Ni2OS (R-3m)

Ni2OS was derived from Co2OS (R-3m; itself made from MnO by substitution) by replacing Co by Ni.

Method
The geometry is from PBE (VASP, 520 eV cutoff) under symmetry constraints. Single-point runs followed with SCAN (VASP). Values from the machine-learned potential PET-OMat-S follow a separate relaxation.

Computing times, on virtual CPUs of a shared server
Method | k-points | One run
PBE (VASP) | 13×13×13 | 4.5 min on 1 CPU
SCAN (VASP) | 13×13×13 | 4.1 min on 8 CPUs
PET-OMat-S | n/a | under 1 s on 1 CPU
One run is the wall time to compute the 4-atom cell from scratch, at fixed geometry with those k-points, plus any analysis of its bands, orbitals and charges, which differs between methods.

The formation energy's elemental references include the S8 molecule. Bulk Ni2OS was computed with one antiparallel order, which can lower its symmetry. At its relaxed geometry under PBE, the parallel order ends about 45 meV per magnetic atom higher, and no other order was tried.

Structure
Trigonal, R-3m (No. 166, hexagonal axes), with a = 3.151 Å, c = 15.571 Å
O 3b (0, 0, 1/2)
S 3a (0, 0, 0)
Ni 6c (0, 0, 0.2432)

Ni has 3 O at 2.17 and 3 S at 2.30 Å.

Stability
At 0 K, PET-OMat-S finds no imaginary vibration in a supercell of 16 atoms.

Properties
Property | Method and value
Band gap (eV) | PBE gives 0.08, SCAN gives 1.25
Formation energy (eV/atom) | PBE gives −0.365
Volume per atom (Å³) | PBE gives 11.15, PET-OMat-S gives 12.36
Bulk modulus (GPa) | PET-OMat-S gives 130